Triclinic Sn4SiGe3Se12 from first principles

Sn4SiGe3Se12 was derived from SnGeSe3 (P21/c) by replacing 25% of the Ge by Si in an ordered pattern.

Our DFT code relaxed the cell in r2SCAN+rVV10, with our DFT code's soft PAW datasets, plane waves to 500 eV, Gaussian smearing of 0.02 eV. That geometry also served for G0W0@r2SCAN (VASP).

Computing times, on virtual CPUs of a shared AMD EPYC server
Method | k-points | One run
r2SCAN+rVV10 (our DFT code) | 3×2×3 | 1.9 min on 2 CPUs
HSE06 (VASP) | 2×1×2 | not given
G0W0@r2SCAN (VASP) | 2×1×2 | not given
evGW0@PBEsol (VASP) | 2×1×2 | not given
One run is the wall time to compute the 20-atom cell from scratch, at fixed geometry with those k-points, plus any analysis of its bands, orbitals and charges, which differs between methods.

The G0W0@r2SCAN gap is rough, as its basis and k-mesh aren't fully converged.

The crystal is triclinic (P1). Its primitive cell in fractional coordinates:
a, b, c = 7.505, 10.464, 7.22 Å; α, β, γ = 89.93°, 105.06°, 90.16°
Si 0.3175 0.7048 0.5015
Ge 0.6798 0.295 0.4948
Ge 0.6802 0.2036 0.9947
Ge 0.3173 0.7946 0.003
Se 0.0387 0.6824 0.9329
Se 0.9583 0.3172 0.0665
Se 0.9578 0.1825 0.5651
Se 0.0523 0.816 0.4386
Se 0.2317 0.5014 0.4087
Se 0.7747 0.5036 0.5978
Se 0.7747 0.9946 0.0965
Se 0.226 0.005 0.9065
Se 0.4848 0.2014 0.6733
Se 0.5095 0.7906 0.3279
Se 0.5079 0.7073 0.8125
Se 0.485 0.2961 0.1731
Sn 0.1278 0.0894 0.2551
Sn 0.8724 0.9131 0.7467
Sn 0.8785 0.5904 0.2483
Sn 0.125 0.411 0.7565

Band gap (eV): r2SCAN+rVV10 gives 1.10, G0W0@r2SCAN gives 1.81
Formation energy (eV/atom): r2SCAN+rVV10 gives −0.395
Volume per atom (Å³): r2SCAN+rVV10 gives 27.38

In r2SCAN+rVV10 the gap is indirect; the valence edge is mainly Se p; the conduction edge is mainly Se p and Ge s. The self-consistent evGW0@PBEsol in the program VASP gives a band gap of 1.69 eV.

At 0 K, r2SCAN+rVV10 finds no imaginary vibration at the zone centre.